Relaxed structures: NiAl

The outermost plane of Al on both faces of a (110) film of NiAl was replaced by Fe, Sn or Pt. The film has 12 atoms in its cell. They relaxed, at the in-plane lattice that an earlier step gave it.

A (110) film of NiAl, about 12 Å thick, relaxed in PBEsol (VASP):
12
Lattice="2.8619 0 0 0 4.0473 0 0 0 23.1182" pbc="T T F"
Al 0 2.024 6.412
Ni 1.431 0 6.607
Al 0 0 8.521
Ni 1.431 2.024 8.533
Ni 1.431 0 10.535
Al 0 2.024 10.553
Al 0 0 12.566
Ni 1.431 2.024 12.583
Ni 1.431 0 14.585
Al 0 2.024 14.597
Ni 1.431 2.024 16.511
Al 0 0 16.706

A (110) film of NiAl, about 12 Å thick, with Fe for the outermost Al, spin-polarized, relaxed in PBEsol (VASP):
12
Lattice="2.8619 0 0 0 4.0473 0 0 0 23.2948" pbc="T T F"
Fe 0 2.024 6.586
Ni 1.431 0 6.723
Al 0 0 8.627
Ni 1.431 2.024 8.577
Ni 1.431 0 10.638
Al 0 2.024 10.629
Al 0 0 12.666
Ni 1.431 2.024 12.657
Ni 1.431 0 14.718
Al 0 2.024 14.667
Ni 1.431 2.024 16.572
Fe 0 0 16.709

A (110) film of NiAl, about 12 Å thick, with Sn for the outermost Al, relaxed in PBEsol (VASP):
12
Lattice="2.8619 0 0 0 4.0473 0 0 0 23.2948" pbc="T T F"
Sn 0 2.024 6.12
Ni 1.431 0 6.708
Al 0 0 8.641
Ni 1.431 2.024 8.589
Al 0 2.024 10.61
Ni 1.431 0 10.66
Ni 1.431 2.024 12.635
Al 0 0 12.685
Ni 1.431 0 14.706
Al 0 2.024 14.654
Ni 1.431 2.024 16.587
Sn 0 0 17.174

A (110) film of NiAl, about 12 Å thick, with Pt for the outermost Al, relaxed in PBEsol (VASP):
12
Lattice="2.8619 0 0 0 4.0473 0 0 0 23.2948" pbc="T T F"
Ni 1.431 0 6.506
Pt 0 2.024 6.636
Al 0 0 8.455
Ni 1.431 2.024 8.774
Ni 1.431 0 10.534
Al 0 2.024 10.694
Al 0 0 12.601
Ni 1.431 2.024 12.761
Ni 1.431 0 14.521
Al 0 2.024 14.84
Pt 0 0 16.659
Ni 1.431 2.024 16.789
